Relaxed structures: W3MoO12

Hydrostatic pressure was applied to W3MoO12. The atoms and the lattice relaxed at each pressure.

W3MoO12 (Pmm2), at 4 GPa, relaxed in r2SCAN (VASP):
{"group": "Pmm2", "cell": {"a": 5.286, "b": 10.577, "c": 3.92}, "sites": [["Mo", "1a", 0, 0, 0.0766], ["O", "1a", 0, 0, 0.5126], ["O", "1b", 0, 0.5, 0.5137], ["O", "2h", 0.5, 0.2489, 0.4844], ["O", "4i", 0.249, 0.1242, 0.0003], ["O", "4i", 0.2501, 0.3746, 0.9991], ["W", "1b", 0, 0.5, 0.0653], ["W", "2h", 0.5, 0.2491, 0.9328]]}

W3MoO12 (Pmm2), at 4 GPa, relaxed in PBEsol (VASP):
{"group": "Pmm2", "cell": {"a": 5.293, "b": 10.591, "c": 3.889}, "sites": [["Mo", "1a", 0, 0, 0.0726], ["O", "1a", 0, 0, 0.5147], ["O", "1b", 0, 0.5, 0.515], ["O", "2h", 0.5, 0.2487, 0.4826], ["O", "4i", 0.2488, 0.124, 0.0003], ["O", "4i", 0.2502, 0.3746, 0.9989], ["W", "1b", 0, 0.5, 0.0597], ["W", "2h", 0.5, 0.2489, 0.938]]}

W3MoO12 (Pmm2), at 8 GPa, relaxed in r2SCAN (VASP):
{"group": "Pmm2", "cell": {"a": 5.261, "b": 10.526, "c": 3.88}, "sites": [["Mo", "1a", 0, 0, 0.0778], ["O", "1a", 0, 0, 0.518], ["O", "1b", 0, 0.5, 0.5181], ["O", "2h", 0.5, 0.2487, 0.4796], ["O", "4i", 0.2488, 0.1241, 0.0001], ["O", "4i", 0.2501, 0.3746, 0.999], ["W", "1b", 0, 0.5, 0.0652], ["W", "2h", 0.5, 0.2489, 0.9326]]}

W3MoO12 (Pmm2), at 8 GPa, relaxed in PBEsol (VASP):
{"group": "Pmm2", "cell": {"a": 5.265, "b": 10.537, "c": 3.855}, "sites": [["Mo", "1a", 0, 0, 0.0745], ["O", "1a", 0, 0, 0.5199], ["O", "1b", 0, 0.5, 0.519], ["O", "2h", 0.5, 0.2486, 0.4783], ["O", "4i", 0.2486, 0.1239, 0.0002], ["O", "4i", 0.2502, 0.3745, 0.9987], ["W", "1b", 0, 0.5, 0.0601], ["W", "2h", 0.5, 0.2488, 0.9372]]}

W3MoO12 (Pmm2), at 12 GPa, relaxed in r2SCAN (VASP):
{"group": "Pmm2", "cell": {"a": 5.235, "b": 10.474, "c": 3.85}, "sites": [["Mo", "1a", 0, 0, 0.0798], ["O", "1a", 0, 0, 0.523], ["O", "1b", 0, 0.5, 0.5217], ["O", "2h", 0.5, 0.2486, 0.4756], ["O", "4i", 0.2486, 0.124, 0.0002], ["O", "4i", 0.2502, 0.3745, 0.9987], ["W", "1b", 0, 0.5, 0.0659], ["W", "2h", 0.5, 0.2488, 0.9315]]}

W3MoO12 (Pmm2), at 12 GPa, relaxed in PBEsol (VASP):
{"group": "Pmm2", "cell": {"a": 5.238, "b": 10.482, "c": 3.829}, "sites": [["Mo", "1a", 0, 0, 0.077], ["O", "1a", 0, 0, 0.5248], ["O", "1b", 0, 0.5, 0.5225], ["O", "2h", 0.5, 0.2484, 0.4743], ["O", "4i", 0.2485, 0.1239, 0.0002], ["O", "4i", 0.2502, 0.3745, 0.9985], ["W", "1b", 0, 0.5, 0.0613], ["W", "2h", 0.5, 0.2487, 0.9354]]}
